Relaxed structures: Ti4CN

Films of Ti4CN with (100) faces were cut to different thicknesses. Each has the bulk's composition, and bare surfaces. Indices refer to the conventional cell of the ordered crystal (C2/m). On the tetragonal axes of the simpler crystal in which C and N aren't told apart, (100) is of the type {001}. The in-plane lattice was held at the bulk's, and all atoms relaxed.

Ti4CN (C2/m), relaxed in PBE (Quantum ESPRESSO):
{"group": "C2/m", "cell": {"a": 9.842, "b": 4.196, "c": 8.391, "beta": 115.23}, "sites": [["C", "4i", 0.1253, 0.5, 0.688], ["N", "4i", 0.1247, 0.5, 0.1871], ["Ti", "4i", 0.1074, 0.5, 0.9297], ["Ti", "4i", 0.1089, 0.5, 0.4282], ["Ti", "4i", 0.1409, 0, 0.1948], ["Ti", "4i", 0.143, 0, 0.6972]]}

The (100) surface of Ti4CN (C2/m), 4.5 Å film, relaxed in PBE (Quantum ESPRESSO):
12
Lattice="8.3908 0 0 0 4.1964 0 0 0 15.5372" pbc="T T F"
C 3.147 2.098 6.443
N 7.342 2.098 6.536
Ti 3.147 0 6.812
Ti 1.039 2.098 6.764
Ti 5.255 2.098 6.764
Ti 7.342 0 6.876
Ti 3.147 2.098 8.662
Ti 7.342 2.098 8.726
Ti 1.06 0 8.773
Ti 5.234 0 8.773
N 3.147 0 9.001
C 7.342 0 9.094

The (100) surface of Ti4CN (C2/m), 8.9 Å film, relaxed in PBE (Quantum ESPRESSO):
24
Lattice="8.3908 0 0 0 4.1964 0 0 0 19.9896" pbc="T T F"
C 3.142 2.098 6.487
N 7.336 2.098 6.556
Ti 5.236 2.098 6.714
Ti 1.047 2.098 6.759
Ti 3.142 0 6.871
Ti 7.335 0 6.858
Ti 3.154 2.098 8.764
Ti 7.328 2.098 8.785
N 3.146 0 8.914
C 7.343 0 8.887
Ti 1.067 0 9.005
Ti 5.221 0 9.001
Ti 3.13 0 10.985
Ti 7.366 0 10.988
N 1.051 0 11.075
C 5.245 0 11.103
Ti 1.043 2.098 11.226
Ti 5.26 2.098 11.204
Ti 1.055 0 13.118
Ti 5.252 0 13.132
Ti 3.15 2.098 13.231
Ti 7.351 2.098 13.276
N 5.252 2.098 13.434
C 1.055 2.098 13.502

The (100) surface of Ti4CN (C2/m), 13.4 Å film, relaxed in PBE (Quantum ESPRESSO):
36
Lattice="8.3908 0 0 0 4.1964 0 0 0 24.4419" pbc="T T F"
C 3.145 2.098 6.491
N 7.341 2.098 6.546
Ti 5.247 2.098 6.734
Ti 1.044 2.098 6.752
Ti 3.14 0 6.871
Ti 7.345 0 6.858
Ti 3.151 2.098 8.759
Ti 7.334 2.098 8.779
N 3.145 0 8.913
C 7.343 0 8.9
Ti 1.061 0 9
Ti 5.229 0 8.992
Ti 3.138 0 10.938
Ti 7.353 0 10.949
N 1.053 0 11.121
C 5.239 0 11.131
Ti 1.052 2.098 11.241
Ti 5.242 2.098 11.258
Ti 1.053 0 13.184
Ti 5.244 0 13.201
C 1.056 2.098 13.311
N 5.242 2.098 13.321
Ti 3.157 2.098 13.504
Ti 7.333 2.098 13.493
Ti 1.066 2.098 15.45
Ti 5.234 2.098 15.442
N 3.15 2.098 15.529
C 7.343 2.098 15.542
Ti 3.144 0 15.683
Ti 7.352 0 15.663
Ti 3.155 2.098 17.571
Ti 7.341 2.098 17.584
Ti 1.048 0 17.708
Ti 5.252 0 17.69
N 7.344 0 17.896
C 3.15 0 17.951
